Relaxed structures: MgAl2GeO6

In MgAl2GeO6, every Ge atom was replaced by Hf or Pb. Each began in the structure of MgAl2GeO6, and the atoms and the lattice relaxed within its symmetry.

MgAl2GeO6 (R3), relaxed in r2SCAN (VASP):
{"group": "R3", "cell": {"a": 4.863, "c": 13.216}, "sites": [["Al", "3a", 0, 0, 0.2105], ["Al", "3a", 0, 0, 0.712], ["Ge", "3a", 0, 0, 0.5106], ["Mg", "3a", 0, 0, 0.0009], ["O", "9b", 0.0199, 0.3491, 0.7809], ["O", "9b", 0.054, 0.6955, 0.276]]}

MgAl2GeO6 (R3), relaxed in optPBE-vdW (VASP):
{"group": "R3", "cell": {"a": 4.925, "c": 13.364}, "sites": [["Al", "3a", 0, 0, 0.2878], ["Al", "3a", 0, 0, 0.7889], ["Ge", "3a", 0, 0, 0.4899], ["Mg", "3a", 0, 0, 0.9998], ["O", "9b", 0.0053, 0.3174, 0.8858], ["O", "9b", 0.0247, 0.6376, 0.0571]]}

MgAl2HfO6 (R3), relaxed in r2SCAN (VASP):
{"group": "R3", "cell": {"a": 5.023, "c": 13.264}, "sites": [["Al", "3a", 0, 0, 0.2136], ["Al", "3a", 0, 0, 0.7097], ["Hf", "3a", 0, 0, 0.4972], ["Mg", "3a", 0, 0, 0], ["O", "9b", 0.054, 0.3468, 0.7813], ["O", "9b", 0.0571, 0.7068, 0.2802]]}

MgAl2PbO6 (R3), relaxed in PBEsol (VASP):
{"group": "R3", "cell": {"a": 5.103, "c": 13.371}, "sites": [["Al", "3a", 0, 0, 0.2933], ["Al", "3a", 0, 0, 0.7844], ["Mg", "3a", 0, 0, 0.0019], ["O", "9b", 0.0109, 0.6226, 0.0501], ["O", "9b", 0.0151, 0.4051, 0.5524], ["Pb", "3a", 0, 0, 0.5083]]}

MgAl2PbO6 (R3), relaxed in optPBE-vdW (VASP):
{"group": "R3", "cell": {"a": 5.155, "c": 13.532}, "sites": [["Al", "3a", 0, 0, 0.2164], ["Al", "3a", 0, 0, 0.7067], ["Mg", "3a", 0, 0, 0.9987], ["O", "9b", 0.0534, 0.71, 0.2833], ["O", "9b", 0.0727, 0.348, 0.7806], ["Pb", "3a", 0, 0, 0.4914]]}

MgAl2PbO6 (R3), relaxed in HSE06 (VASP):
{"group": "R3", "cell": {"a": 5.078, "c": 13.37}, "sites": [["Al", "3a", 0, 0, 0.293], ["Al", "3a", 0, 0, 0.7843], ["Mg", "3a", 0, 0, 0.0007], ["O", "9b", 0.0116, 0.6236, 0.0508], ["O", "9b", 0.0143, 0.4004, 0.5526], ["Pb", "3a", 0, 0, 0.507]]}

MgAl2PbO6 (R3), held on the lattice of MgAl2GeO6, relaxed in r2SCAN (VASP):
{"group": "R3", "cell": {"a": 4.863, "c": 13.216}, "sites": [["Al", "3a", 0, 0, 0.2146], ["Al", "3a", 0, 0, 0.7043], ["Mg", "3a", 0, 0, 0.9999], ["O", "9b", 0.0507, 0.7087, 0.2838], ["O", "9b", 0.0779, 0.3461, 0.7815], ["Pb", "3a", 0, 0, 0.4898]]}

MgAl2PbO6 (R3), held on the lattice of MgAl2GeO6, relaxed in PBEsol (VASP):
{"group": "R3", "cell": {"a": 4.881, "c": 13.239}, "sites": [["Al", "3a", 0, 0, 0.2146], ["Al", "3a", 0, 0, 0.7046], ["Mg", "3a", 0, 0, 0.999], ["O", "9b", 0.0515, 0.7091, 0.2839], ["O", "9b", 0.0781, 0.3467, 0.7816], ["Pb", "3a", 0, 0, 0.4901]]}

MgAl2PbO6 (R3), held on the lattice of MgAl2GeO6, relaxed in HSE06 (VASP):
{"group": "R3", "cell": {"a": 4.858, "c": 13.21}, "sites": [["Al", "3a", 0, 0, 0.2145], ["Al", "3a", 0, 0, 0.7048], ["Mg", "3a", 0, 0, 0.9999], ["O", "9b", 0.0512, 0.7082, 0.2833], ["O", "9b", 0.0742, 0.3462, 0.7815], ["Pb", "3a", 0, 0, 0.4912]]}
